Relaxed structures: Pt2NiCu9

The amount of Mn in Pt2NiCu9 was varied, by putting it in place of one Cu atom (site 1 of 4) in cells of 24 and 12 atoms. In each cell the atoms and the lattice relaxed.

Pt2NiCu9 (P4/mmm), relaxed in LDA (Quantum ESPRESSO):
{"group": "P4/mmm", "cell": {"a": 3.598, "c": 10.659}, "sites": [["Cu", "1c", 0.5, 0.5, 0], ["Cu", "2e", 0, 0.5, 0.5], ["Cu", "2h", 0.5, 0.5, 0.3275], ["Cu", "4i", 0, 0.5, 0.1563], ["Ni", "1a", 0, 0, 0], ["Pt", "2g", 0, 0, 0.3283]]}

Mn substituting for Cu (site 1 of 4) in Pt2NiCu9 (P4/mmm), 5.56% Mn, spin-polarized, relaxed in LDA (Quantum ESPRESSO):
24
Lattice="-3.6183 3.6009 0 -3.6183 -3.6009 0 3.6183 0 10.6484" pbc="T T T"
Ni -3.618 -3.587 0.004
Ni -3.618 -0.014 0.004
Mn -3.618 -1.8 1.655
Cu -5.427 0 1.667
Cu -1.809 0 1.667
Cu -3.618 1.8 1.673
Cu -1.785 -1.8 3.507
Pt -3.618 -0.019 3.496
Pt 0 0.019 3.496
Cu -1.834 1.8 3.507
Cu 0 -1.8 5.337
Cu -1.809 0 5.327
Cu 1.809 0 5.327
Cu 0 1.8 5.336
Cu -1.81 -1.8 7.157
Pt -3.618 0.004 7.153
Pt 0 -0.004 7.153
Cu -1.808 1.8 7.157
Cu 0 -1.8 8.985
Cu -1.809 0 8.974
Cu 1.809 0 8.974
Cu 0 1.8 8.958
Cu -1.782 1.8 10.633
Cu 1.782 1.8 10.633

Mn substituting for Cu (site 1 of 4) in Pt2NiCu9 (P4/mmm), 11.1% Mn, spin-polarized, relaxed in LDA (Quantum ESPRESSO):
12
Lattice="3.6244 0 0 0 3.6033 0 0 0 10.6772" pbc="T T T"
Ni 0 0 -0.001
Cu 1.812 0 1.669
Mn 0 1.802 1.671
Pt 0 0 3.509
Cu 1.812 1.802 3.531
Cu 1.812 0 5.345
Cu 0 1.802 5.364
Pt 0 0 7.172
Cu 1.812 1.802 7.179
Cu 1.812 0 8.99
Cu 0 1.802 8.986
Cu 1.812 1.802 10.648
